Computed properties of KNa3Pt2H4 (P-4m2)

This crystal was modelled from Rb2PtH2 (I4/mmm) by replacing 25% of the Rb by K in an ordered pattern, then replacing Rb by Na.

Our DFT code relaxed the cell in r2SCAN, with our DFT code's soft PAW datasets, plane waves to 500 eV, Gaussian smearing of 0.02 eV. That geometry also served for the hybrid HSE06 (our DFT code). A copy was also relaxed with PBEsol (our DFT code) and the machine-learned potential PET-OMAD-S.

Computing times, on virtual CPUs of a shared AMD EPYC server
Method | k-points | One run
r2SCAN (our DFT code) | 5×5×4 | 40 s on 1 CPU
PBEsol (our DFT code) | 5×5×4 | 21 s on 1 CPU
MGGAC (VASP) | 5×5×4 | not given
HSE06 (our DFT code) | 3×3×2 | 30 s on 1 CPU
DD-r2SCANH (our DFT code) | 3×3×2 | 62 s on 1 CPU
PET-OMAD-S | n/a | under 1 s on 1 CPU
One run is the wall time to compute the 10-atom cell from scratch, at fixed geometry with those k-points, plus any analysis of its bands, orbitals and charges, which differs between methods. One run of DD-r2SCANH (our DFT code) leaves out the run for its permittivity.

Spin-orbit coupling is left out of the properties listed below, though the crystal holds Pt.

Property | r2SCAN | HSE06 | PBEsol | PET-OMAD-S
Band gap (eV) | 1.61 | 2.09 | 1.23 | n/a
Formation energy (eV/atom) | −0.337 | n/a | −0.229 | −0.236
Volume per atom (Å³) | 18.51 | n/a | 18.35 | 18.42
Mean static permittivity | 8.2 | n/a | n/a | n/a
Bulk modulus (GPa) | n/a | n/a | 21 | 20
Harmonic-mean electron mass (m_e) | 0.398 | n/a | 0.361 | n/a

In r2SCAN the gap is indirect; the valence edge is mainly Pt d. The hybrid DD-r2SCANH in our DFT code disagrees on the band gap, giving 2.92 eV. LDA in the program GPAW disagrees on the volume per atom, giving 17.03 Å³.

At 0 K, r2SCAN finds no imaginary vibration at the zone centre.

The crystal is tetragonal (P-4m2). Its primitive cell in extended XYZ format, in Å:
10
Lattice="0 0 -5.0113 5.0113 0 0 0 -7.3699 0" pbc="T T T"
H 0 -5.857 0
H 2.506 -1.893 -2.506
H 0 -1.792 0
H 2.506 -5.197 -2.506
K 0 -5.527 -2.506
Na 2.506 -1.842 0
Na 2.506 -5.527 0
Na 0 -1.842 -2.506
Pt 0 -0.142 0
Pt 2.506 -3.543 -2.506

K has 4 H at 2.53 Å; Na has 4 H at 2.51 to 2.53 Å.